Tetragonal Fe6Co2MnNi from first principles

This crystal was modelled from Fe6Co2PtNi (P4mm; itself made from Fe3Ni2 by substitution) by replacing Pt by Mn.

How was it computed?
We optimised the atoms and lattice with plane-wave PBEsol in our DFT code, keeping the symmetry. We then ran r2SCAN (Quantum ESPRESSO) on the result. For comparison we relaxed it with the machine-learned potential MACE-MPA-0.

Computing times, on virtual CPUs of a shared AMD EPYC server
Method | k-points | One run
PBEsol (our DFT code) | 11×11×2 | 2.1 min on 1 CPU
r2SCAN (Quantum ESPRESSO) | 11×11×2 | not given
mBEEF (VASP) | 11×11×2 | not given
HSE06 (our DFT code) | 10×10×2 | 2.4 min on 12 CPUs
MACE-MPA-0 | n/a | under 1 s on 1 CPU
PBEsol+DMFT (w2dynamics) | 12×12×2 | not given
One run is the wall time to compute the 10-atom cell from scratch, at fixed geometry with those k-points, plus any analysis of its bands, orbitals and charges, which differs between methods. DMFT's k-points and times are for primitive cells, which can have fewer atoms, and one run covers its bands and all the iterations of its loop.

The formation energy's elemental references include antiferromagnetic fcc Mn. Bulk Fe6Co2MnNi was computed with parallel spins. At its relaxed geometry under PBEsol, one antiparallel start ends within 15 meV per magnetic atom, so the true order is left open.

Where are the atoms?
{"space_group": "P4mm (No. 99)", "abc_angstrom": [2.796, 2.796, 13.996], "angles": [90, 90, 90], "sites": [["Fe", "1a", 0, 0, 0.8998], ["Fe", "1a", 0, 0, 0.1], ["Fe", "1a", 0, 0, 0.3005], ["Fe", "1a", 0, 0, 0.501], ["Fe", "1a", 0, 0, 0.6967], ["Fe", "1b", 0.5, 0.5, 0.9993], ["Co", "1b", 0.5, 0.5, 0.2011], ["Co", "1b", 0.5, 0.5, 0.4007], ["Ni", "1b", 0.5, 0.5, 0.7994], ["Mn", "1b", 0.5, 0.5, 0.6017]]}

What does the calculation predict?
Property | Method and value
Formation energy (eV/atom) | PBEsol gives 0.039, MACE-MPA-0 gives 0.019
Spin moment per atom (μB) | PBEsol gives 1.99, r2SCAN gives 2.45
Volume per atom (Å³) | PBEsol gives 10.94, MACE-MPA-0 gives 11.63
Bulk modulus (GPa) | MACE-MPA-0 gives 166

It has no band gap in PBEsol. Dynamical mean-field theory (PBEsol+DMFT in w2dynamics; U = 7.3 eV and J = 0.88 eV on Co d; U = 6.6 eV and J = 0.82 eV on Fe d; U = 6 eV and J = 0.76 eV on Mn d; U = 8.5 eV and J = 0.93 eV on Ni d) describes the paramagnet at 600 K. Such results depend on U and J. The paramagnet is a bad metal, in which d electrons of Fe scatter too strongly to form quasiparticles, so it has no mass enhancement. It has unscreened d moments of up to 2.3 μB.

What is known of its stability?
At 0 K, MACE-MPA-0 finds no imaginary vibration in a supercell of 40 atoms. In PBEsol it is unstable against its elements.